Relaxed structures: Sc2In2AlN5

A uniaxial stress strained Sc2In2AlN5 along [010]. Positive strain is tensile. Indices refer to the conventional cell of the ordered crystal (C2/m). The atoms and the rest of the lattice relaxed, so that the only stress is the imposed one.

Sc2In2AlN5 (C2/m), -0.75% uniaxial strain along [010], relaxed in r2SCAN (VASP):
{"group": "C2/m", "cell": {"a": 10.598, "b": 3.16, "c": 7.782, "beta": 119.73}, "sites": [["Al", "2c", 0, 0, 0.5], ["In", "4i", 0.2027, 0, 0.3002], ["N", "2a", 0, 0, 0], ["N", "4i", 0.0895, 0.5, 0.4108], ["N", "4i", 0.1889, 0, 0.7934], ["Sc", "4i", 0.0975, 0.5, 0.8923]]}

Sc2In2AlN5 (C2/m), -0.75% uniaxial strain along [010], relaxed in PBEsol (VASP):
{"group": "C2/m", "cell": {"a": 10.556, "b": 3.148, "c": 7.749, "beta": 119.74}, "sites": [["Al", "2c", 0, 0, 0.5], ["In", "4i", 0.2027, 0, 0.2998], ["N", "2a", 0, 0, 0], ["N", "4i", 0.0893, 0.5, 0.4108], ["N", "4i", 0.1891, 0, 0.7956], ["Sc", "4i", 0.0979, 0.5, 0.8936]]}

Sc2In2AlN5 (C2/m), +0.75% uniaxial strain along [010], relaxed in r2SCAN (VASP):
{"group": "C2/m", "cell": {"a": 10.588, "b": 3.208, "c": 7.764, "beta": 120.05}, "sites": [["Al", "2c", 0, 0, 0.5], ["In", "4i", 0.203, 0, 0.3001], ["N", "2a", 0, 0, 0], ["N", "4i", 0.0899, 0.5, 0.4105], ["N", "4i", 0.188, 0, 0.7926], ["Sc", "4i", 0.0974, 0.5, 0.8921]]}

Sc2In2AlN5 (C2/m), +0.75% uniaxial strain along [010], relaxed in PBEsol (VASP):
{"group": "C2/m", "cell": {"a": 10.542, "b": 3.196, "c": 7.73, "beta": 120.02}, "sites": [["Al", "2c", 0, 0, 0.5], ["In", "4i", 0.2029, 0, 0.2996], ["N", "2a", 0, 0, 0], ["N", "4i", 0.0896, 0.5, 0.4105], ["N", "4i", 0.1883, 0, 0.795], ["Sc", "4i", 0.0979, 0.5, 0.8934]]}

Sc2In2AlN5 (C2/m), +1.5% uniaxial strain along [010], relaxed in r2SCAN (VASP):
{"group": "C2/m", "cell": {"a": 10.584, "b": 3.232, "c": 7.757, "beta": 120.22}, "sites": [["Al", "2c", 0, 0, 0.5], ["In", "4i", 0.2031, 0, 0.3], ["N", "2a", 0, 0, 0], ["N", "4i", 0.09, 0.5, 0.4103], ["N", "4i", 0.1876, 0, 0.7923], ["Sc", "4i", 0.0974, 0.5, 0.892]]}

Sc2In2AlN5 (C2/m), +1.5% uniaxial strain along [010], relaxed in PBEsol (VASP):
{"group": "C2/m", "cell": {"a": 10.537, "b": 3.22, "c": 7.721, "beta": 120.17}, "sites": [["Al", "2c", 0, 0, 0.5], ["In", "4i", 0.203, 0, 0.2995], ["N", "2a", 0, 0, 0], ["N", "4i", 0.0897, 0.5, 0.4103], ["N", "4i", 0.1879, 0, 0.7947], ["Sc", "4i", 0.0978, 0.5, 0.8933]]}

Sc2In2AlN5 (C2/m), +1.5% uniaxial strain along [010], other dimensions held, relaxed in r2SCAN (VASP):
{"group": "C2/m", "cell": {"a": 10.592, "b": 3.232, "c": 7.773, "beta": 119.89}, "sites": [["Al", "2c", 0, 0, 0.5], ["In", "4i", 0.2032, 0, 0.3001], ["N", "2a", 0, 0, 0], ["N", "4i", 0.09, 0.5, 0.4102], ["N", "4i", 0.1876, 0, 0.7922], ["Sc", "4i", 0.097, 0.5, 0.8915]]}

Sc2In2AlN5 (C2/m), +1.5% uniaxial strain along [010], other dimensions held, relaxed in PBEsol (VASP):
{"group": "C2/m", "cell": {"a": 10.549, "b": 3.22, "c": 7.739, "beta": 119.88}, "sites": [["Al", "2c", 0, 0, 0.5], ["In", "4i", 0.2031, 0, 0.2996], ["N", "2a", 0, 0, 0], ["N", "4i", 0.0897, 0.5, 0.4103], ["N", "4i", 0.188, 0, 0.7946], ["Sc", "4i", 0.0976, 0.5, 0.8928]]}
